Relaxed structures: Ti8Al4CN3

The amount of Ga in Ti8Al4CN3 was varied, by putting it in place of one Al atom (site 1 of 2) in cells of 48 and 16 atoms. In each cell the atoms and the lattice relaxed.

Ti8Al4CN3 (P-3m1), relaxed in r2SCAN (VASP):
{"group": "P-3m1", "cell": {"a": 3.001, "c": 27.265}, "sites": [["Al", "2d", "1/3", "2/3", 0.3735], ["Al", "2d", "1/3", "2/3", 0.8756], ["C", "1b", 0, 0, 0.5], ["N", "1a", 0, 0, 0], ["N", "2c", 0, 0, 0.2489], ["Ti", "2d", "1/3", "2/3", 0.0426], ["Ti", "2d", "1/3", "2/3", 0.2061], ["Ti", "2d", "1/3", "2/3", 0.5428], ["Ti", "2d", "1/3", "2/3", 0.7087]]}

Ti8Al4CN3 (P-3m1), relaxed in PBEsol (VASP):
{"group": "P-3m1", "cell": {"a": 2.985, "c": 27.102}, "sites": [["Al", "2d", "1/3", "2/3", 0.3735], ["Al", "2d", "1/3", "2/3", 0.8756], ["C", "1b", 0, 0, 0.5], ["N", "1a", 0, 0, 0], ["N", "2c", 0, 0, 0.2489], ["Ti", "2d", "1/3", "2/3", 0.0422], ["Ti", "2d", "1/3", "2/3", 0.2065], ["Ti", "2d", "1/3", "2/3", 0.5426], ["Ti", "2d", "1/3", "2/3", 0.7092]]}

Ga substituting for Al (site 1 of 2) in Ti8Al4CN3 (P-3m1), 8.33% Ga, relaxed in r2SCAN (VASP):
{"group": "P31m", "cell": {"a": 5.2, "c": 27.201}, "sites": [["Al", "1a", 0, 0, 0.8757], ["Al", "2b", "1/3", "2/3", 0.3735], ["Al", "2b", "1/3", "2/3", 0.8757], ["Al", "3c", 0, 0.3333, 0.6261], ["Al", "3c", 0, 0.3333, 0.1248], ["C", "3c", 0, 0.6665, 0.4993], ["Ga", "1a", 0, 0, 0.3735], ["N", "3c", 0, 0.6664, 0.2496], ["N", "3c", 0, 0.6667, 0.0002], ["N", "3c", 0, 0.6667, 0.7509], ["Ti", "1a", 0, 0, 0.0429], ["Ti", "1a", 0, 0, 0.2067], ["Ti", "1a", 0, 0, 0.5423], ["Ti", "1a", 0, 0, 0.7085], ["Ti", "2b", "1/3", "2/3", 0.0429], ["Ti", "2b", "1/3", "2/3", 0.2066], ["Ti", "2b", "1/3", "2/3", 0.5423], ["Ti", "2b", "1/3", "2/3", 0.7084], ["Ti", "3c", 0, 0.3325, 0.4565], ["Ti", "3c", 0, 0.3328, 0.2919], ["Ti", "3c", 0, 0.3333, 0.9576], ["Ti", "3c", 0, 0.3333, 0.7938]]}

Ga substituting for Al (site 1 of 2) in Ti8Al4CN3 (P-3m1), 8.33% Ga, relaxed in PBEsol (VASP):
{"group": "P31m", "cell": {"a": 5.172, "c": 27.031}, "sites": [["Al", "1a", 0, 0, 0.8757], ["Al", "2b", "1/3", "2/3", 0.3735], ["Al", "2b", "1/3", "2/3", 0.8757], ["Al", "3c", 0, 0.3333, 0.6261], ["Al", "3c", 0, 0.3333, 0.1248], ["C", "3c", 0, 0.6664, 0.4993], ["Ga", "1a", 0, 0, 0.3735], ["N", "3c", 0, 0.6664, 0.2495], ["N", "3c", 0, 0.6667, 0.751], ["N", "3c", 0, 0.6667, 0.0002], ["Ti", "1a", 0, 0, 0.0425], ["Ti", "1a", 0, 0, 0.2071], ["Ti", "1a", 0, 0, 0.5421], ["Ti", "1a", 0, 0, 0.7089], ["Ti", "2b", "1/3", "2/3", 0.0425], ["Ti", "2b", "1/3", "2/3", 0.2071], ["Ti", "2b", "1/3", "2/3", 0.5421], ["Ti", "2b", "1/3", "2/3", 0.7089], ["Ti", "3c", 0, 0.3324, 0.4566], ["Ti", "3c", 0, 0.3326, 0.2915], ["Ti", "3c", 0, 0.3333, 0.9579], ["Ti", "3c", 0, 0.3333, 0.7934]]}

Ga substituting for Al (site 1 of 2) in Ti8Al4CN3 (P-3m1), 25% Ga, relaxed in r2SCAN (VASP):
16
Lattice="3.0059 0 0 -1.5029 2.6032 0 0 0 27.0726" pbc="T T T"
Ti 0 1.735 1.141
Al 1.503 0.868 3.368
Ti 0 1.735 5.594
N 0 0 6.761
Ti 1.503 0.868 7.913
Al 0 1.735 10.153
Ti 1.503 0.868 12.427
C 0 0 13.599
Ti 0 1.735 14.755
Ga 1.503 0.868 16.956
Ti 0 1.735 19.128
N 0 0 20.27
Ti 1.503 0.868 21.441
Al 0 1.735 23.666
Ti 1.503 0.868 25.892
N 0 0 27.053

Ga substituting for Al (site 1 of 2) in Ti8Al4CN3 (P-3m1), 25% Ga, relaxed in PBEsol (VASP):
16
Lattice="2.9882 0 0 -1.4941 2.5878 0 0 0 26.9177" pbc="T T T"
Ti 0 1.725 1.123
Al 1.494 0.863 3.347
Ti 0 1.725 5.573
N 0 0 6.72
Ti 1.494 0.863 7.855
Al 0 1.725 10.096
Ti 1.494 0.863 12.363
C 0 0 13.521
Ti 0 1.725 14.669
Ga 1.494 0.863 16.86
Ti 0 1.725 19.028
N 0 0 20.157
Ti 1.494 0.863 21.306
Al 0 1.725 23.53
Ti 1.494 0.863 25.754
N 0 0 26.897
